Crystal record: Hf4CN2 (P1)

This crystal was derived from Hf4CN2 (C2/m) by rearranging the C and N atoms into a pattern of space group P1.

We optimised the atoms and lattice with plane-wave r2SCAN in our DFT code. We then ran the hybrid HSE06 (our DFT code) on the result. For comparison we relaxed it with the machine-learned potential MACE-MPA-0.

Computing times, on virtual CPUs of a shared AMD EPYC server
Method | k-points | One run
r2SCAN (our DFT code) | 7×7×6 | 4.1 min on 4 CPUs
r2SCAN (VASP) | 7×7×6 | not given
HSE06 (our DFT code) | 7×7×6 | 4.7 min on 16 CPUs
HISS (our DFT code) | 7×7×6 | 3.9 min on 16 CPUs
MACE-MPA-0 | n/a | under 1 s on 1 CPU
One run is the wall time to compute the 14-atom cell from scratch, at fixed geometry with those k-points, plus any analysis of its bands, orbitals and charges, which differs between methods.

The formation energy's elemental references include diamond-cubic C. HSE06 tends to make a metal's bands too wide and its moments too large, so a GGA is often nearer to measurement. The density of states is a broadened average over interpolated bands, and can be 20% or more from the value at the Fermi level itself. The k-mesh alone can make changes of about 3% in the density of states, so its trend here is hardly resolved.

Property | Method and value
Formation energy (eV/atom) | r2SCAN gives −1.415, MACE-MPA-0 gives −1.346
Volume per atom (Å³) | r2SCAN gives 13.56, MACE-MPA-0 gives 13.63
Bulk modulus (GPa) | MACE-MPA-0 gives 240
Density of states within 0.4 eV of E_F (states/eV per atom) | r2SCAN gives 0.28, HSE06 gives 0.23

It has no band gap in r2SCAN, and the states at the Fermi level are mainly Hf d. It has none in HSE06 or HISS either.

At 0 K, MACE-MPA-0 finds no imaginary vibration at the zone centre. In r2SCAN another ordering, of space group P1, lies 15 meV/atom lower.

Triclinic, P1 (No. 1), with a = 6.196 Å, b = 6.233 Å, c = 6.407 Å, α = 105.1°, β = 104.6°, γ = 117.9°
C (0.996, 0.997, 0.000), (0.757, 0.237, 0.499)
N (0.499, 0.502, 0.503), (0.263, 0.742, 0.002), (0.244, 0.763, 0.501), (0.737, 0.258, 0.998)
Hf (0.965, 0.707, 0.163), (0.466, 0.210, 0.663), (0.533, 0.789, 0.335), (0.037, 0.294, 0.839), (0.543, 0.797, 0.828), (0.046, 0.300, 0.329), (0.955, 0.700, 0.669), (0.458, 0.205, 0.172)